Relaxed structures: In3Al4P3As4

In In3Al4P3As4, one P atom in 12 (site 3 of 3) was replaced by Si or Ge. All runs used one cell of 56 atoms, in which the atoms and the lattice relaxed.

In3Al4P3As4 (R3m), relaxed in PBEsol:
{"group": "R3m", "cell": {"a": 4.083, "c": 69.604}, "sites": [["Al", "3a", 0, 0, 0.0001], ["Al", "3a", 0, 0, 0.1424], ["Al", "3a", 0, 0, 0.5739], ["Al", "3a", 0, 0, 0.7132], ["As", "3a", 0, 0, 0.1074], ["As", "3a", 0, 0, 0.5389], ["As", "3a", 0, 0, 0.6779], ["As", "3a", 0, 0, 0.8199], ["In", "3a", 0, 0, 0.2868], ["In", "3a", 0, 0, 0.4261], ["In", "3a", 0, 0, 0.8576], ["P", "3a", 0, 0, 0.2501], ["P", "3a", 0, 0, 0.3895], ["P", "3a", 0, 0, 0.9663]]}

Si substituting for P (site 3 of 3) in In3Al4P3As4 (R3m), 1 in 12, relaxed in PBEsol:
{"group": "R3m", "cell": {"a": 8.156, "c": 69.932}, "sites": [["Al", "3a", 0, 0, 0.2869], ["Al", "3a", 0, 0, 0.4267], ["Al", "3a", 0, 0, 0.8579], ["Al", "3a", 0, 0, 0.9986], ["Al", "9b", 0, 0.5, 0], ["Al", "9b", 0.0005, 0.5002, 0.4262], ["Al", "9b", 0.0009, 0.5005, 0.8577], ["Al", "9b", 0.0023, 0.5011, 0.2865], ["As", "3a", 0, 0, 0.1798], ["As", "3a", 0, 0, 0.3221], ["As", "3a", 0, 0, 0.4615], ["As", "3a", 0, 0, 0.8927], ["As", "9b", 0.0012, 0.5006, 0.4612], ["As", "9b", 0.0014, 0.5007, 0.8925], ["As", "9b", 0.0029, 0.5015, 0.3215], ["As", "9b", 0.1668, 0.3336, 0.5136], ["In", "3a", 0, 0, 0.1423], ["In", "3a", 0, 0, 0.5734], ["In", "3a", 0, 0, 0.713], ["In", "9b", 0.003, 0.5015, 0.7138], ["In", "9b", 0.1668, 0.3336, 0.9074], ["In", "9b", 0.167, 0.3339, 0.4761], ["P", "3a", 0, 0, 0.6097], ["P", "3a", 0, 0, 0.7497], ["P", "9b", 0.0022, 0.5011, 0.0338], ["P", "9b", 0.1667, 0.3335, 0.9437], ["P", "9b", 0.1677, 0.3354, 0.0837], ["Si", "3a", 0, 0, 0.0329]]}

Ge substituting for P (site 3 of 3) in In3Al4P3As4 (R3m), 1 in 12, relaxed in PBEsol:
{"group": "R3m", "cell": {"a": 8.159, "c": 69.983}, "sites": [["Al", "3a", 0, 0, 0.2868], ["Al", "3a", 0, 0, 0.427], ["Al", "3a", 0, 0, 0.858], ["Al", "3a", 0, 0, 0.998], ["Al", "9b", 0.0004, 0.5002, 0.9999], ["Al", "9b", 0.0008, 0.5004, 0.4264], ["Al", "9b", 0.001, 0.5005, 0.8576], ["Al", "9b", 0.0027, 0.5013, 0.2864], ["As", "3a", 0, 0, 0.1798], ["As", "3a", 0, 0, 0.322], ["As", "3a", 0, 0, 0.4618], ["As", "3a", 0, 0, 0.8928], ["As", "9b", 0.0013, 0.5006, 0.4613], ["As", "9b", 0.0016, 0.5008, 0.8924], ["As", "9b", 0.0038, 0.5019, 0.3214], ["As", "9b", 0.1669, 0.3337, 0.5136], ["Ge", "3a", 0, 0, 0.0325], ["In", "3a", 0, 0, 0.1423], ["In", "3a", 0, 0, 0.5732], ["In", "3a", 0, 0, 0.7131], ["In", "9b", 0.0002, 0.5001, 0.7141], ["In", "9b", 0.1669, 0.3337, 0.9073], ["In", "9b", 0.1671, 0.3341, 0.4761], ["P", "3a", 0, 0, 0.6095], ["P", "3a", 0, 0, 0.7498], ["P", "9b", 0.0018, 0.5009, 0.0338], ["P", "9b", 0.1668, 0.3335, 0.9437], ["P", "9b", 0.1678, 0.3356, 0.0839]]}
